Relaxed structures: Er2BiO2

Hydrostatic pressure was applied to Er2BiO2. The atoms and the lattice relaxed at each pressure.

Er2BiO2 (I4/mmm), spin-polarized, relaxed in PBEsol (VASP):
{"group": "I4/mmm", "cell": {"a": 3.807, "c": 13.674}, "sites": [["Bi", "2a", 0, 0, 0], ["Er", "4e", 0, 0, 0.3296], ["O", "4d", 0, 0.5, 0.25]]}

Er2BiO2 (I4/mmm), at 8 GPa, spin-polarized, relaxed in PBEsol (VASP):
{"group": "I4/mmm", "cell": {"a": 3.714, "c": 12.832}, "sites": [["Bi", "2a", 0, 0, 0], ["Er", "4e", 0, 0, 0.3359], ["O", "4d", 0, 0.5, 0.25]]}

Er2BiO2 (I4/mmm), at 12 GPa, spin-polarized, relaxed in PBEsol (VASP):
{"group": "I4/mmm", "cell": {"a": 3.681, "c": 12.543}, "sites": [["Bi", "2a", 0, 0, 0], ["Er", "4e", 0, 0, 0.3382], ["O", "4d", 0, 0.5, 0.25]]}
